Relaxed structures: NiAuCuIn

The Ni and Cu atoms of NiAuCuIn were arranged in different patterns on the sites that they share. All patterns used one cell of 16 atoms with 8 of these sites, and the atoms and the lattice relaxed.

NiAuCuIn (F-43m), relaxed in r2SCAN:
{"group": "F-43m", "cell": {"a": 6.181}, "sites": [["Au", "4c", 0.25, 0.25, 0.25], ["Cu", "4b", 0, 0, 0.5], ["In", "4d", 0.25, 0.25, 0.75], ["Ni", "4a", 0, 0, 0]]}

NiAuCuIn (F-43m), relaxed in PBEsol:
{"group": "F-43m", "cell": {"a": 6.147}, "sites": [["Au", "4c", 0.25, 0.25, 0.25], ["Cu", "4b", 0, 0, 0.5], ["In", "4d", 0.25, 0.25, 0.75], ["Ni", "4a", 0, 0, 0]]}

NiAuCuIn (P42/mmc), relaxed in r2SCAN:
{"group": "P4_2/mmc", "cell": {"a": 4.231, "c": 6.608}, "sites": [["Au", "2c", 0, 0.5, 0], ["Cu", "2f", 0.5, 0.5, 0.25], ["In", "2d", 0, 0.5, 0.5], ["Ni", "2e", 0, 0, 0.25]]}

NiAuCuIn (P42/mmc), relaxed in PBEsol:
{"group": "P4_2/mmc", "cell": {"a": 4.214, "c": 6.553}, "sites": [["Au", "2c", 0, 0.5, 0], ["Cu", "2f", 0.5, 0.5, 0.25], ["In", "2d", 0, 0.5, 0.5], ["Ni", "2e", 0, 0, 0.25]]}

NiAuCuIn (P4222), unstable to distortion according to a learned potential, relaxed in PBEsol:
{"group": "P4_222", "cell": {"a": 6.162, "c": 6.124}, "sites": [["Au", "4o", 0.2515, 0.2515, 0.75], ["Cu", "2b", 0.5, 0.5, 0], ["Cu", "2d", 0, 0.5, 0.5], ["In", "4n", 0.2437, 0.2437, 0.25], ["Ni", "2a", 0, 0, 0], ["Ni", "2c", 0, 0.5, 0]]}
